Relaxed structures: AuZn2Ga2

Biaxial strain was applied to AuZn2Ga2 in the (010) plane. Positive strain is tensile. Indices refer to the conventional cell of the ordered crystal (Ccc2). The atoms and the rest of the lattice relaxed, so that the only stress is the imposed one.

AuZn2Ga2 (Ccc2), relaxed in PBE (Quantum ESPRESSO) (doubtful):
{"group": "Ccc2", "cell": {"a": 5.153, "b": 12.085, "c": 5.826}, "sites": [["Au", "4c", 0.25, 0.25, 0.4993], ["Ga", "8d", 0.0906, 0.3977, 0.8156], ["Zn", "8d", 0.0886, 0.1019, 0.1848]]}

AuZn2Ga2 (Ccc2), -0.5% biaxial strain in the (010) plane, relaxed in PBE (Quantum ESPRESSO) (doubtful):
{"group": "Ccc2", "cell": {"a": 5.127, "b": 12.153, "c": 5.795}, "sites": [["Au", "4c", 0.25, 0.25, 0.4992], ["Ga", "8d", 0.0899, 0.398, 0.8151], ["Zn", "8d", 0.0879, 0.1015, 0.1853]]}

AuZn2Ga2 (Ccc2), -1% biaxial strain in the (010) plane, relaxed in PBE (Quantum ESPRESSO) (doubtful):
{"group": "Ccc2", "cell": {"a": 5.101, "b": 12.218, "c": 5.766}, "sites": [["Au", "4c", 0.25, 0.25, 0.4991], ["Ga", "8d", 0.0895, 0.3984, 0.8147], ["Zn", "8d", 0.0874, 0.1012, 0.1857]]}

AuZn2Ga2 (Ccc2), -1.5% biaxial strain in the (010) plane, relaxed in PBE (Quantum ESPRESSO) (doubtful):
{"group": "Ccc2", "cell": {"a": 5.075, "b": 12.282, "c": 5.737}, "sites": [["Au", "4c", 0.25, 0.25, 0.4989], ["Ga", "8d", 0.0891, 0.3987, 0.8144], ["Zn", "8d", 0.0869, 0.1009, 0.1861]]}

AuZn2Ga2 (Ccc2), -1.5% biaxial strain in the (010) plane, other dimensions held, relaxed in PBE (Quantum ESPRESSO) (doubtful):
{"group": "Ccc2", "cell": {"a": 5.075, "b": 12.089, "c": 5.737}, "sites": [["Au", "4c", 0.25, 0.25, 0.4991], ["Ga", "8d", 0.0913, 0.3985, 0.8148], ["Zn", "8d", 0.0893, 0.1009, 0.1856]]}
